Relaxed structures: Sn3Ge5

One point defect at a time was put into Sn3Ge5: Ge vacancy (next to 4 Ge); Ge vacancy (next to 4 Sn); H interstitial. The perfect cell has 32 atoms. Its lattice was held, and the atoms relaxed.

Sn3Ge5 (P-4m2), relaxed in r2SCAN:
{"group": "P-4m2", "cell": {"a": 4.255, "c": 12.055}, "sites": [["Ge", "1b", 0.5, 0.5, 0], ["Ge", "2g", 0, 0.5, 0.1127], ["Ge", "2g", 0, 0.5, 0.629], ["Sn", "1c", 0.5, 0.5, 0.5], ["Sn", "2e", 0, 0, 0.2422]]}

Sn3Ge5 (P-4m2), relaxed in PBEsol:
{"group": "P-4m2", "cell": {"a": 4.249, "c": 12.025}, "sites": [["Ge", "1a", 0, 0, 0], ["Ge", "2g", 0, 0.5, 0.3709], ["Ge", "2g", 0, 0.5, 0.8875], ["Sn", "1d", 0, 0, 0.5], ["Sn", "2f", 0.5, 0.5, 0.242]]}

A neutral Ge vacancy (next to 4 Ge) in Sn3Ge5 (P-4m2), 32-atom cell, relaxed in r2SCAN:
{"group": "I-4m2", "cell": {"a": 8.511, "c": 24.111}, "sites": [["Ge", "2b", 0, 0, 0.5], ["Ge", "4f", 0, 0.5, 0.5006], ["Ge", "8i", 0, 0.231, 0.9559], ["Ge", "8i", 0, 0.2474, 0.1853], ["Ge", "8i", 0, 0.2518, 0.4429], ["Ge", "8i", 0, 0.2545, 0.6826], ["Sn", "2c", 0, 0.5, 0.25], ["Sn", "2d", 0, 0.5, 0.75], ["Sn", "4e", 0, 0, 0.2526], ["Sn", "16j", 0.2393, 0.247, 0.8821]]}

A neutral Ge vacancy (next to 4 Ge) in Sn3Ge5 (P-4m2), 32-atom cell, relaxed in PBEsol:
{"group": "I-4m2", "cell": {"a": 8.498, "c": 24.051}, "sites": [["Ge", "2b", 0, 0, 0.5], ["Ge", "4f", 0, 0.5, 0.5025], ["Ge", "8i", 0, 0.2184, 0.96], ["Ge", "8i", 0, 0.2462, 0.1853], ["Ge", "8i", 0, 0.2535, 0.4433], ["Ge", "8i", 0, 0.256, 0.6813], ["Sn", "2c", 0, 0.5, 0.25], ["Sn", "2d", 0, 0.5, 0.75], ["Sn", "4e", 0, 0, 0.2538], ["Sn", "16j", 0.2357, 0.2457, 0.883]]}

A neutral Ge vacancy (next to 4 Sn) in Sn3Ge5 (P-4m2), 32-atom cell, relaxed in r2SCAN:
{"group": "Imm2", "cell": {"a": 8.511, "b": 8.511, "c": 24.111}, "sites": [["Ge", "2a", 0, 0, 0.1845], ["Ge", "2a", 0, 0, 0.4439], ["Ge", "2a", 0, 0, 0.6866], ["Ge", "2a", 0, 0, 0.944], ["Ge", "2b", 0, 0.5, 0.4472], ["Ge", "2b", 0, 0.5, 0.6855], ["Ge", "2b", 0, 0.5, 0.9403], ["Ge", "4c", 0.2443, 0, 0.0032], ["Ge", "4c", 0.2474, 0.5, 0.9997], ["Ge", "8e", 0.2408, 0.2547, 0.0592], ["Ge", "8e", 0.2453, 0.26, 0.3115], ["Sn", "4c", 0.2193, 0.5, 0.2385], ["Sn", "4c", 0.2474, 0, 0.2511], ["Sn", "4d", 0, 0.2441, 0.8756], ["Sn", "4d", 0, 0.2474, 0.6204], ["Sn", "4d", 0, 0.2524, 0.3793], ["Sn", "4d", 0, 0.2792, 0.1322]]}

A neutral Ge vacancy (next to 4 Sn) in Sn3Ge5 (P-4m2), 32-atom cell, relaxed in PBEsol:
{"group": "Imm2", "cell": {"a": 8.498, "b": 8.498, "c": 24.051}, "sites": [["Ge", "2a", 0, 0, 0.4483], ["Ge", "2a", 0, 0, 0.6857], ["Ge", "2a", 0, 0, 0.9397], ["Ge", "2b", 0, 0.5, 0.1808], ["Ge", "2b", 0, 0.5, 0.4442], ["Ge", "2b", 0, 0.5, 0.6895], ["Ge", "2b", 0, 0.5, 0.944], ["Ge", "4c", 0.2436, 0.5, 0.0042], ["Ge", "4c", 0.2468, 0, 0.9998], ["Ge", "8e", 0.238, 0.2445, 0.0599], ["Ge", "8e", 0.244, 0.2369, 0.3107], ["Sn", "4c", 0.2076, 0, 0.2352], ["Sn", "4c", 0.2435, 0.5, 0.2508], ["Sn", "4d", 0, 0.2077, 0.1353], ["Sn", "4d", 0, 0.2469, 0.3795], ["Sn", "4d", 0, 0.2553, 0.6207], ["Sn", "4d", 0, 0.2565, 0.8745]]}

A neutral H interstitial in Sn3Ge5 (P-4m2), 32-atom cell, relaxed in r2SCAN:
33
Lattice="0 8.5106 0 -8.5106 0 0 4.2553 4.2553 12.0554" pbc="T T T"
H -5.299 2.114 0.701
Ge -4.254 6.37 1.327
Ge -0.011 6.37 1.338
Ge -0.051 2.114 1.379
Ge -3.87 2.114 1.593
Sn 0.007 4.262 2.905
Sn 0.007 8.477 2.905
Sn -4.208 4.313 2.979
Sn -4.208 8.427 2.979
Ge -6.382 4.237 4.458
Ge -2.079 4.269 4.511
Ge -6.382 8.502 4.458
Ge -2.079 8.47 4.511
Sn -6.374 6.37 6.006
Sn -2.122 10.625 6.02
Sn 2.101 10.625 6.005
Sn -2.086 6.37 6.08
Ge -4.278 10.625 7.525
Ge -4.254 6.37 7.569
Ge 0.042 6.37 7.603
Ge -0.005 10.625 7.589
Sn -4.297 4.223 9.086
Sn 0 4.244 9.139
Sn -4.297 8.517 9.086
Sn 0 8.496 9.139
Ge -2.172 4.193 10.634
Ge -2.172 8.546 10.634
Ge 2.124 4.224 10.695
Ge 2.124 8.515 10.695
Ge -2.464 6.37 11.819
Ge 2.197 6.37 12.006
Ge -2.153 10.625 12.046
Ge 2.132 10.625 12.05

A neutral H interstitial in Sn3Ge5 (P-4m2), 32-atom cell, relaxed in PBEsol:
33
Lattice="0 8.4982 0 -8.4982 0 0 4.2491 4.2491 12.0255" pbc="T T T"
H -5.289 2.111 0.702
Ge -4.249 6.36 1.316
Ge -0.011 6.36 1.331
Ge -0.052 2.111 1.379
Ge -3.856 2.111 1.604
Sn 0.007 4.258 2.897
Sn 0.007 8.463 2.897
Sn -4.205 4.315 2.973
Sn -4.205 8.406 2.973
Ge -6.375 4.231 4.449
Ge -6.375 8.49 4.449
Ge -2.075 4.263 4.499
Ge -2.075 8.458 4.499
Sn -6.364 6.36 5.991
Sn -2.121 10.609 6.003
Sn 2.098 10.609 5.992
Sn -2.08 6.36 6.067
Ge -4.246 6.36 7.549
Ge -4.271 10.609 7.509
Ge 0.045 6.36 7.585
Ge -0.008 10.609 7.567
Sn -4.293 4.219 9.065
Sn 0.001 4.236 9.114
Sn -4.293 8.502 9.065
Sn 0.001 8.485 9.114
Ge -2.166 4.182 10.605
Ge -2.166 8.539 10.605
Ge 2.12 4.216 10.67
Ge 2.12 8.505 10.67
Ge -2.465 6.36 11.777
Ge 2.195 6.36 11.969
Ge -2.151 10.609 12.018
Ge 2.129 10.609 12.021
